TlInAsBr (Ima2)

This crystal was modelled from TlGaAsBr (Ima2; itself made from TlInTe2 by substitution) by replacing Ga by In.

The geometry is from PBE (VASP, 450 eV cutoff) under symmetry constraints. Single-point runs followed with the hybrid HSE06@PBE (GPAW). Values from the machine-learned potential MACE-MPA-0 follow a separate relaxation.

Computing times, on virtual CPUs of a shared server
Method | k-points | One run
PBE (VASP) | 5×5×5 | not given
HSE06@PBE (GPAW) | 3×3×3 | 1.9 min on 4 CPUs
MACE-MPA-0 | n/a | under 1 s on 1 CPU
One run is the wall time to compute the 8-atom cell from scratch, at fixed geometry with those k-points, plus any analysis of its bands, orbitals and charges, which differs between methods.

A machine-learned potential finds that this structure, once disturbed, distorts and gains at least 18 meV per atom. The HSE06@PBE k-mesh misses a band edge, which was reached by a step of 0.51 eV along the PBE bands. Spin-orbit coupling is left out of the properties listed below, though the crystal holds Tl. The formation energy's elemental references include the Br2 molecule. In PBE, the conduction edge lies off the points of symmetry and was only roughly located, which at times puts the electron mass 10% or more off.

The crystal is orthorhombic (Ima2). Its primitive cell in POSCAR format:
TlInAsBr
1.0
-3.5571 4.1815 4.2845
3.5571 -4.1815 4.2845
3.5571 4.1815 -4.2845
In As Br Tl
2 2 2 2
Direct
0.7959 0.7959 0
0.7959 0.2959 0.5
0.1059 0.664 0.942
0.722 0.164 0.058
0.4085 0.3275 0.581
0.7465 0.8275 0.419
0.2127 0.2127 0
0.2127 0.7127 0.5

At 0 K, MACE-MPA-0 finds it unstable, with imaginary vibration at the zone centre (down to 26i cm⁻¹).

Property | PBE | HSE06@PBE | MACE-MPA-0
Band gap (eV) | 0.57 | 0.98 | n/a
Formation energy (eV/atom) | −0.348 | n/a | −0.400
Volume per atom (Å³) | 31.86 | n/a | 31.82
Harmonic-mean electron mass (m_e) | 0.361 | n/a | n/a

In PBE the gap is indirect; the valence edge is mainly As p and Tl s; the conduction edge is mainly Tl p and As p. mBJ in the program VASP has no result, as it failed a test of convergence.